Orthorhombic Au3SbBi2 from first principles

The starting structure is a calculated one from the Alexandria database (agm005665052).

Our DFT code relaxed the cell in r2SCAN, with our DFT code's soft PAW datasets, plane waves to 500 eV, Gaussian smearing of 0.1 eV. A copy was also relaxed with PBEsol (our DFT code).

Computing times, on virtual CPUs of a shared AMD EPYC server
Method | k-points | One run
r2SCAN (our DFT code) | 5×5×6 | 1.9 min on 2 CPUs
r2SCAN (VASP) | 5×5×6 | not given
PBEsol (our DFT code) | 5×5×6 | 1.7 min on 1 CPU
HSE06 (our DFT code) | 5×5×6 | 51 s on 12 CPUs
One run is the wall time to compute the 12-atom cell from scratch, at fixed geometry with those k-points, plus any analysis of its bands, orbitals and charges, which differs between methods.

The density of states is a broadened average over interpolated bands, and can be 20% or more from the value at the Fermi level itself.

The crystal is orthorhombic (Cmcm). Its primitive cell in POSCAR format:
Au3SbBi2
1.0
6.8375 -3.9127 0
6.8375 3.9127 0
0 0 5.592
Sb Au Bi
2 6 4
Direct
0.3239 0.6761 0.25
0.6761 0.3239 0.75
0 0 0
0 0 0.5
0.3461 0.3461 0
0.6539 0.6539 0
0.6539 0.6539 0.5
0.3461 0.3461 0.5
0.0109 0.3327 0.25
0.9891 0.6673 0.75
0.3327 0.0109 0.75
0.6673 0.9891 0.25

Formation energy (eV/atom): r2SCAN gives −0.010, PBEsol gives −0.060
Volume per atom (Å³): r2SCAN gives 24.93, PBEsol gives 24.33
Bulk modulus (GPa): PBEsol gives 94
Density of states within 0.4 eV of E_F (states/eV per atom): r2SCAN gives 0.41, PBEsol gives 0.42
Shear modulus (GPa): PBEsol gives 20
Debye temperature from elasticity (K): PBEsol gives 146
Highest phonon at Γ (cm⁻¹): PBEsol gives 165

It has no band gap in r2SCAN. It has none in HSE06 either. The machine-learned potential SevenNet-0 has no result, as it relaxes the parent to another structure.

At 0 K, PBEsol finds no imaginary vibration at the zone centre.